Relaxed structures: Li2InPb

Biaxial strain was applied to Li2InPb in the (001) plane. Positive strain is tensile. The atoms and the rest of the lattice relaxed, so that the only stress is the imposed one.

Li2InPb (Fm-3m), unstable to distortion according to a learned potential, relaxed in r2SCAN (VASP):
{"group": "Fm-3m", "cell": {"a": 6.895}, "sites": [["In", "4a", 0, 0, 0], ["Li", "8c", 0.25, 0.25, 0.25], ["Pb", "4b", 0, 0, 0.5]]}

Li2InPb (Fm-3m), +1% biaxial strain in the (001) plane, relaxed in r2SCAN (VASP):
{"group": "I4/mmm", "cell": {"a": 4.925, "c": 6.82}, "sites": [["In", "2a", 0, 0, 0], ["Li", "4d", 0, 0.5, 0.25], ["Pb", "2b", 0, 0, 0.5]]}

Li2InPb (Fm-3m), +1% biaxial strain in the (001) plane, relaxed in PBEsol (GPAW):
{"group": "I4/mmm", "cell": {"a": 4.895, "c": 6.776}, "sites": [["In", "2a", 0, 0, 0], ["Li", "4d", 0, 0.5, 0.25], ["Pb", "2b", 0, 0, 0.5]]}

Li2InPb (Fm-3m), +1% biaxial strain in the (001) plane, relaxed in PBE (SIESTA):
{"group": "I4/mmm", "cell": {"a": 4.999, "c": 6.904}, "sites": [["In", "2a", 0, 0, 0], ["Li", "4d", 0, 0.5, 0.25], ["Pb", "2b", 0, 0, 0.5]]}

Li2InPb (Fm-3m), +2% biaxial strain in the (001) plane, relaxed in r2SCAN (VASP):
{"group": "I4/mmm", "cell": {"a": 4.973, "c": 6.758}, "sites": [["In", "2a", 0, 0, 0], ["Li", "4d", 0, 0.5, 0.25], ["Pb", "2b", 0, 0, 0.5]]}

Li2InPb (Fm-3m), +2% biaxial strain in the (001) plane, relaxed in PBEsol (GPAW):
{"group": "I4/mmm", "cell": {"a": 4.944, "c": 6.696}, "sites": [["In", "2a", 0, 0, 0], ["Li", "4d", 0, 0.5, 0.25], ["Pb", "2b", 0, 0, 0.5]]}

Li2InPb (Fm-3m), +2% biaxial strain in the (001) plane, relaxed in PBE (SIESTA):
{"group": "I4/mmm", "cell": {"a": 5.049, "c": 6.824}, "sites": [["In", "2a", 0, 0, 0], ["Li", "4d", 0, 0.5, 0.25], ["Pb", "2b", 0, 0, 0.5]]}

Li2InPb (Fm-3m), +3% biaxial strain in the (001) plane, relaxed in r2SCAN (VASP) (doubtful):
{"group": "I4/mmm", "cell": {"a": 5.022, "c": 6.685}, "sites": [["In", "2a", 0, 0, 0], ["Li", "4d", 0, 0.5, 0.25], ["Pb", "2b", 0, 0, 0.5]]}

Li2InPb (Fm-3m), +3% biaxial strain in the (001) plane, relaxed in PBEsol (GPAW):
{"group": "I4/mmm", "cell": {"a": 4.992, "c": 6.609}, "sites": [["In", "2a", 0, 0, 0], ["Li", "4d", 0, 0.5, 0.25], ["Pb", "2b", 0, 0, 0.5]]}

Li2InPb (Fm-3m), +3% biaxial strain in the (001) plane, relaxed in PBE (SIESTA):
{"group": "I4/mmm", "cell": {"a": 5.098, "c": 6.749}, "sites": [["In", "2a", 0, 0, 0], ["Li", "4d", 0, 0.5, 0.25], ["Pb", "2b", 0, 0, 0.5]]}

Li2InPb (Fm-3m), +3% biaxial strain in the (001) plane, other dimensions held, relaxed in r2SCAN (VASP):
{"group": "I4/mmm", "cell": {"a": 5.022, "c": 6.895}, "sites": [["In", "2a", 0, 0, 0], ["Li", "4d", 0, 0.5, 0.25], ["Pb", "2b", 0, 0, 0.5]]}

Li2InPb (Fm-3m), +3% biaxial strain in the (001) plane, other dimensions held, relaxed in PBEsol (GPAW):
{"group": "I4/mmm", "cell": {"a": 4.992, "c": 6.855}, "sites": [["In", "2a", 0, 0, 0], ["Li", "4d", 0, 0.5, 0.25], ["Pb", "2b", 0, 0, 0.5]]}

Li2InPb (Fm-3m), +3% biaxial strain in the (001) plane, other dimensions held, relaxed in PBE (SIESTA):
{"group": "I4/mmm", "cell": {"a": 5.098, "c": 7.0}, "sites": [["In", "2a", 0, 0, 0], ["Li", "4d", 0, 0.5, 0.25], ["Pb", "2b", 0, 0, 0.5]]}
